Relaxed structures: HfCuZn

In HfCuZn, every Zn atom was replaced by Al, Ga or In. Each began in the structure of HfCuZn, and the atoms and the lattice relaxed within its symmetry.

HfCuZn (Immm), relaxed in PBEsol:
{"group": "Immm", "cell": {"a": 4.298, "b": 5.678, "c": 7.48}, "sites": [["Cu", "4i", 0, 0, 0.3339], ["Hf", "4g", 0, 0.2527, 0], ["Zn", "4j", 0, 0.5, 0.3319]]}

HfCuAl (Immm), unstable to distortion according to a learned potential, relaxed in PBEsol:
{"group": "Immm", "cell": {"a": 4.202, "b": 6.096, "c": 7.523}, "sites": [["Al", "4j", 0, 0.5, 0.3271], ["Cu", "4i", 0, 0, 0.3367], ["Hf", "4g", 0, 0.2552, 0]]}

HfCuGa (Immm), unstable to distortion according to a learned potential, relaxed in PBEsol:
{"group": "Immm", "cell": {"a": 4.15, "b": 6.228, "c": 7.313}, "sites": [["Cu", "4i", 0, 0, 0.3351], ["Ga", "4j", 0, 0.5, 0.3294], ["Hf", "4g", 0, 0.2559, 0]]}

HfCuIn (Immm), relaxed in PBEsol:
{"group": "Immm", "cell": {"a": 4.377, "b": 6.047, "c": 8.099}, "sites": [["Cu", "4i", 0, 0, 0.3496], ["Hf", "4g", 0, 0.2577, 0], ["In", "4j", 0, 0.5, 0.3218]]}

HfCuAl (Immm), held on the lattice of HfCuZn, relaxed in r2SCAN:
{"group": "Immm", "cell": {"a": 4.272, "b": 5.912, "c": 7.434}, "sites": [["Al", "4j", 0, 0.5, 0.3278], ["Cu", "4i", 0, 0, 0.335], ["Hf", "4g", 0, 0.253, 0]]}

HfCuAl (Immm), held on the lattice of HfCuZn, relaxed in PBEsol:
{"group": "Immm", "cell": {"a": 4.298, "b": 5.678, "c": 7.48}, "sites": [["Al", "4j", 0, 0.5, 0.328], ["Cu", "4i", 0, 0, 0.3354], ["Hf", "4g", 0, 0.2519, 0]]}
